Crystal record: Ca2Pb2AsP (P4mm)

Ca2Pb2AsP was built from Ca2Sn2AsP (P4mm) by replacing Sn by Pb.

Method
The geometry is from r2SCAN (our DFT code, 500 eV cutoff) under symmetry constraints. Values from the hybrid HSE06 (our DFT code) and PBEsol (our DFT code) follow a separate relaxation.

Computing times, on virtual CPUs of a shared AMD EPYC server
Method | k-points | One run
r2SCAN (our DFT code) | 9×9×4 | 64 s on 1 CPU
PBEsol (our DFT code) | 9×9×4 | 36 s on 1 CPU
r2SCAN+D3(BJ) (GPAW) | 9×9×4 | not given
mBEEF (VASP) | 9×9×4 | not given
HSE06 (our DFT code) | 9×9×4 | 50 s on 6 CPUs
One run is the wall time to compute the 6-atom cell from scratch, at fixed geometry with those k-points, plus any analysis of its bands, orbitals and charges, which differs between methods.

The formation energy's elemental references include orthorhombic P. HSE06 tends to make a metal's bands too wide and its moments too large, so a GGA is often nearer to measurement. The density of states is a broadened average over interpolated bands, and can be 20% or more from the value at the Fermi level itself. The k-mesh alone can make changes of about 3% in the density of states, so its trend here is hardly resolved.

Structure
The crystal is tetragonal (P4mm). Its primitive cell in POSCAR format:
Ca2Pb2AsP
1.0
4.2814 0 0
0 4.2814 0
0 0 9.2182
P Ca As Pb
1 2 1 2
Direct
0.5 0.5 0.9974
0 0 0.0084
0.5 0.5 0.3099
0 0 0.3293
0 0 0.6162
0.5 0.5 0.7189

Stability
At 0 K, PBEsol finds no imaginary vibration at the zone centre, though the machine-learned potential PET-OMAD-S finds a vibration that is very soft or unstable.

Properties
Formation energy (eV/atom): r2SCAN gives −0.808, HSE06 gives −0.715, PBEsol gives −0.652
Volume per atom (Å³): r2SCAN gives 28.16, HSE06 gives 28.21, PBEsol gives 27.28
Bulk modulus (GPa): r2SCAN gives 43, HSE06 gives 42, PBEsol gives 43
Density of states within 0.4 eV of E_F (states/eV per atom): r2SCAN gives 0.23, HSE06 gives 0.20, PBEsol gives 0.25
Shear modulus (GPa): r2SCAN gives 23, HSE06 gives 23, PBEsol gives 22
Debye temperature from elasticity (K): r2SCAN gives 216, HSE06 gives 214, PBEsol gives 211

It has no band gap in r2SCAN. It has none in HSE06 either.